Relaxed structures: LaAsO4

Hydrostatic pressure was applied to LaAsO4. The atoms and the lattice relaxed at each pressure.

LaAsO4 (I41/amd), relaxed in LDA (VASP) (doubtful):
{"group": "I4_1/amd", "origin": 2, "cell": {"a": 7.308, "c": 6.515}, "sites": [["As", "4a", 0, 0.25, 0.875], ["La", "4b", 0, 0.25, 0.375], ["O", "16h", 0, 0.0705, 0.7084]]}

LaAsO4 (I41/amd), relaxed in PBE+D3(BJ) (SIESTA):
{"group": "I4_1/amd", "origin": 2, "cell": {"a": 7.444, "c": 6.633}, "sites": [["As", "4a", 0, 0.25, 0.875], ["La", "4b", 0, 0.25, 0.375], ["O", "16h", 0, 0.071, 0.7069]]}

LaAsO4 (I41/amd), at 4 GPa, relaxed in LDA (VASP) (doubtful):
{"group": "I4_1/amd", "origin": 2, "cell": {"a": 7.225, "c": 6.476}, "sites": [["As", "4a", 0, 0.25, 0.875], ["La", "4b", 0, 0.25, 0.375], ["O", "16h", 0, 0.0689, 0.7086]]}

LaAsO4 (I41/amd), at 4 GPa, relaxed in PBE+D3(BJ) (SIESTA):
{"group": "I4_1/amd", "origin": 2, "cell": {"a": 7.342, "c": 6.591}, "sites": [["As", "4a", 0, 0.25, 0.875], ["La", "4b", 0, 0.25, 0.375], ["O", "16h", 0, 0.0692, 0.7075]]}

LaAsO4 (I41/amd), at 8 GPa, relaxed in LDA (VASP) (doubtful):
{"group": "I4_1/amd", "origin": 2, "cell": {"a": 7.157, "c": 6.438}, "sites": [["As", "4a", 0, 0.25, 0.875], ["La", "4b", 0, 0.25, 0.375], ["O", "16h", 0, 0.0676, 0.7087]]}

LaAsO4 (I41/amd), at 8 GPa, relaxed in PBE+D3(BJ) (SIESTA):
{"group": "I4_1/amd", "origin": 2, "cell": {"a": 7.259, "c": 6.547}, "sites": [["As", "4a", 0, 0.25, 0.875], ["La", "4b", 0, 0.25, 0.375], ["O", "16h", 0, 0.0678, 0.7078]]}

LaAsO4 (I41/amd), at 12 GPa, relaxed in LDA (VASP) (doubtful):
{"group": "I4_1/amd", "origin": 2, "cell": {"a": 7.099, "c": 6.399}, "sites": [["As", "4a", 0, 0.25, 0.875], ["La", "4b", 0, 0.25, 0.375], ["O", "16h", 0, 0.0665, 0.7088]]}

LaAsO4 (I41/amd), at 12 GPa, relaxed in PBE+D3(BJ) (SIESTA):
{"group": "I4_1/amd", "origin": 2, "cell": {"a": 7.191, "c": 6.503}, "sites": [["As", "4a", 0, 0.25, 0.875], ["La", "4b", 0, 0.25, 0.375], ["O", "16h", 0, 0.0666, 0.708]]}

LaAsO4 (I41/amd), at 16 GPa, relaxed in LDA (VASP) (doubtful):
{"group": "I4_1/amd", "origin": 2, "cell": {"a": 7.048, "c": 6.363}, "sites": [["As", "4a", 0, 0.25, 0.875], ["La", "4b", 0, 0.25, 0.375], ["O", "16h", 0, 0.0656, 0.7088]]}

LaAsO4 (I41/amd), at 16 GPa, relaxed in r2SCAN (our DFT code):
{"group": "I4_1/amd", "origin": 2, "cell": {"a": 7.104, "c": 6.421}, "sites": [["As", "4a", 0, 0.25, 0.875], ["La", "4b", 0, 0.25, 0.375], ["O", "16h", 0, 0.0677, 0.7124]]}

LaAsO4 (I41/amd), at 16 GPa, relaxed in PBE+D3(BJ) (SIESTA):
{"group": "I4_1/amd", "origin": 2, "cell": {"a": 7.131, "c": 6.464}, "sites": [["As", "4a", 0, 0.25, 0.875], ["La", "4b", 0, 0.25, 0.375], ["O", "16h", 0, 0.0656, 0.7082]]}
